Relaxed structures: WRh2Co

One point defect at a time was put into WRh2Co: W-on-Co antisite; W vacancy; Co-on-W antisite. The perfect cell has 32 atoms. Its lattice was held, and the atoms relaxed.

A neutral W-on-Co antisite in WRh2Co (Ama2), 32-atom cell, spin-polarized, relaxed in PBEsol:
32
Lattice="-4.2512 0 5.332 -4.2512 0 -5.332 0 -9.232 0" pbc="T T T"
Rh -3.188 -0.759 -3.969
Rh -5.318 -8.464 -3.949
Co -3.188 -5.345 -3.947
Co -5.321 -3.889 -3.935
W -5.318 -6.119 -2.664
W -3.188 -3.131 -2.674
Rh -3.188 -7.674 -2.609
Rh -5.352 -1.54 -2.603
Co -5.349 -8.467 -1.27
Co -1.027 -8.467 -1.27
Rh -7.44 -5.384 -1.275
Rh -3.188 -5.373 -1.279
Rh -5.315 -3.854 -1.277
Rh -1.062 -3.854 -1.277
Co -7.44 -0.734 -1.287
W -3.188 -0.73 -1.301
W -7.44 -7.72 0.01
W -3.188 -7.685 0.03
W -5.332 -1.532 0.034
W -1.045 -1.532 0.034
Rh -5.319 -6.124 0.083
Rh -1.057 -6.124 0.083
Rh -7.44 -3.111 0.084
Rh -3.188 -3.123 0.098
Rh -5.31 -8.464 1.383
Co -3.188 -5.359 1.405
Co -5.307 -3.889 1.397
Rh -3.188 -0.759 1.403
Rh -3.188 -7.717 2.748
W -5.31 -6.119 2.668
W -3.188 -3.132 2.669
Rh -5.276 -1.54 2.729

A neutral W vacancy in WRh2Co (Ama2), 32-atom cell, spin-polarized, relaxed in PBEsol:
31
Lattice="-4.2512 0 5.332 -4.2512 0 -5.332 0 -9.232 0" pbc="T T T"
Co -3.188 -5.386 -3.967
Rh -5.322 -8.468 -3.937
Co -5.347 -3.889 -3.94
Rh -3.188 -0.781 -3.927
W -5.304 -6.097 -2.667
Rh -3.188 -7.722 -2.582
Rh -5.319 -1.536 -2.577
Co -5.325 -8.494 -1.273
Co -1.052 -8.494 -1.273
Rh -7.44 -5.376 -1.274
Rh -3.188 -5.354 -1.305
Rh -5.32 -3.846 -1.29
Rh -1.056 -3.846 -1.29
Co -7.44 -0.732 -1.289
Co -3.188 -0.698 -1.257
W -7.44 -7.739 0.038
W -3.188 -7.709 -0.017
W -5.323 -1.521 0.008
W -1.054 -1.521 0.008
Rh -5.309 -6.127 0.075
Rh -1.068 -6.127 0.075
Rh -7.44 -3.115 0.116
Rh -3.188 -3.095 0.054
Rh -5.306 -8.468 1.395
Co -3.188 -5.349 1.383
Co -5.281 -3.889 1.392
Rh -3.188 -0.76 1.406
W -5.324 -6.097 2.665
W -3.188 -3.113 2.674
Rh -3.188 -7.71 2.755
Rh -5.309 -1.536 2.755

A neutral Co-on-W antisite in WRh2Co (Ama2), 32-atom cell, spin-polarized, relaxed in PBEsol:
32
Lattice="-4.2512 0 5.332 -4.2512 0 -5.332 0 -9.232 0" pbc="T T T"
Rh -3.188 -0.77 -3.95
Rh -5.318 -8.472 -3.943
Co -3.188 -5.352 -3.936
Co -5.299 -3.87 -3.922
W -5.313 -6.116 -2.66
Co -3.188 -3.116 -2.658
Rh -3.188 -7.717 -2.588
Rh -5.308 -1.54 -2.588
Co -5.317 -8.493 -1.271
Co -1.06 -8.493 -1.271
Rh -7.44 -5.373 -1.272
Rh -3.188 -5.371 -1.283
Rh -5.315 -3.851 -1.291
Rh -1.062 -3.851 -1.291
Co -7.44 -0.74 -1.286
Co -3.188 -0.725 -1.273
W -7.44 -7.738 0.016
W -3.188 -7.72 -0.009
W -5.316 -1.504 -0.003
W -1.061 -1.504 -0.003
Rh -5.314 -6.133 0.083
Rh -1.063 -6.133 0.083
Rh -7.44 -3.098 0.089
Rh -3.188 -3.102 0.068
Rh -5.31 -8.472 1.389
Co -3.188 -5.349 1.4
Co -5.329 -3.87 1.41
Rh -3.188 -0.763 1.396
Rh -3.188 -7.71 2.749
W -5.315 -6.116 2.672
W -3.188 -3.112 2.668
Rh -5.32 -1.54 2.744
